Relaxed structures: Ti2SnPtS8

In Ti2SnPtS8, every Ti atom was replaced by V, Zr or Hf. Each began in the structure of Ti2SnPtS8, and the atoms and the lattice relaxed within its symmetry.

Ti2SnPtS8 (P3m1), relaxed in rVV10:
{"group": "P3m1", "cell": {"a": 3.569, "c": 22.534}, "sites": [["Pt", "1a", 0, 0, 0.2444], ["S", "1b", "1/3", "2/3", 0.0649], ["S", "1b", "1/3", "2/3", 0.3008], ["S", "1b", "1/3", "2/3", 0.5649], ["S", "1b", "1/3", "2/3", 0.816], ["S", "1c", "2/3", "1/3", 0.188], ["S", "1c", "2/3", "1/3", 0.4277], ["S", "1c", "2/3", "1/3", 0.6944], ["S", "1c", "2/3", "1/3", 0.9433], ["Sn", "1a", 0, 0, 0.4964], ["Ti", "1a", 0, 0, 0.0041], ["Ti", "1a", 0, 0, 0.7552]]}

V2SnPtS8 (P3m1), spin-polarized, unstable to distortion according to a learned potential, relaxed in rVV10:
{"group": "P3m1", "cell": {"a": 3.524, "c": 22.208}, "sites": [["Pt", "1a", 0, 0, 0.24], ["S", "1b", "1/3", "2/3", 0.0623], ["S", "1b", "1/3", "2/3", 0.2986], ["S", "1b", "1/3", "2/3", 0.5697], ["S", "1b", "1/3", "2/3", 0.8188], ["S", "1c", "2/3", "1/3", 0.1819], ["S", "1c", "2/3", "1/3", 0.429], ["S", "1c", "2/3", "1/3", 0.6981], ["S", "1c", "2/3", "1/3", 0.9417], ["Sn", "1a", 0, 0, 0.4995], ["V", "1a", 0, 0, 0.0019], ["V", "1a", 0, 0, 0.7582]]}

Zr2SnPtS8 (P3m1), relaxed in rVV10:
{"group": "P3m1", "cell": {"a": 3.687, "c": 22.607}, "sites": [["Pt", "1a", 0, 0, 0.2502], ["S", "1b", "1/3", "2/3", 0.0738], ["S", "1b", "1/3", "2/3", 0.3036], ["S", "1b", "1/3", "2/3", 0.5572], ["S", "1b", "1/3", "2/3", 0.8154], ["S", "1c", "2/3", "1/3", 0.1966], ["S", "1c", "2/3", "1/3", 0.4238], ["S", "1c", "2/3", "1/3", 0.6856], ["S", "1c", "2/3", "1/3", 0.9439], ["Sn", "1a", 0, 0, 0.4906], ["Zr", "1a", 0, 0, 0.0088], ["Zr", "1a", 0, 0, 0.7506]]}

Hf2SnPtS8 (P3m1), relaxed in rVV10:
{"group": "P3m1", "cell": {"a": 3.67, "c": 22.706}, "sites": [["Hf", "1a", 0, 0, 0.0083], ["Hf", "1a", 0, 0, 0.7508], ["Pt", "1a", 0, 0, 0.25], ["S", "1b", "1/3", "2/3", 0.0724], ["S", "1b", "1/3", "2/3", 0.3036], ["S", "1b", "1/3", "2/3", 0.5575], ["S", "1b", "1/3", "2/3", 0.8148], ["S", "1c", "2/3", "1/3", 0.1963], ["S", "1c", "2/3", "1/3", 0.4242], ["S", "1c", "2/3", "1/3", 0.6867], ["S", "1c", "2/3", "1/3", 0.9443], ["Sn", "1a", 0, 0, 0.4909]]}

Zr2SnPtS8 (P3m1), held on the lattice of Ti2SnPtS8, relaxed in r2SCAN+rVV10:
{"group": "P3m1", "cell": {"a": 3.515, "c": 22.781}, "sites": [["Pt", "1a", 0, 0, 0.2484], ["S", "1b", "1/3", "2/3", 0.0736], ["S", "1b", "1/3", "2/3", 0.303], ["S", "1b", "1/3", "2/3", 0.5594], ["S", "1b", "1/3", "2/3", 0.8175], ["S", "1c", "2/3", "1/3", 0.1939], ["S", "1c", "2/3", "1/3", 0.4268], ["S", "1c", "2/3", "1/3", 0.6849], ["S", "1c", "2/3", "1/3", 0.9409], ["Sn", "1a", 0, 0, 0.4931], ["Zr", "1a", 0, 0, 0.0073], ["Zr", "1a", 0, 0, 0.7512]]}

Zr2SnPtS8 (P3m1), held on the lattice of Ti2SnPtS8, relaxed in rVV10:
{"group": "P3m1", "cell": {"a": 3.569, "c": 22.528}, "sites": [["Pt", "1a", 0, 0, 0.2493], ["S", "1b", "1/3", "2/3", 0.0749], ["S", "1b", "1/3", "2/3", 0.3053], ["S", "1b", "1/3", "2/3", 0.5606], ["S", "1b", "1/3", "2/3", 0.8181], ["S", "1c", "2/3", "1/3", 0.1932], ["S", "1c", "2/3", "1/3", 0.424], ["S", "1c", "2/3", "1/3", 0.6836], ["S", "1c", "2/3", "1/3", 0.9403], ["Sn", "1a", 0, 0, 0.4924], ["Zr", "1a", 0, 0, 0.0075], ["Zr", "1a", 0, 0, 0.7509]]}
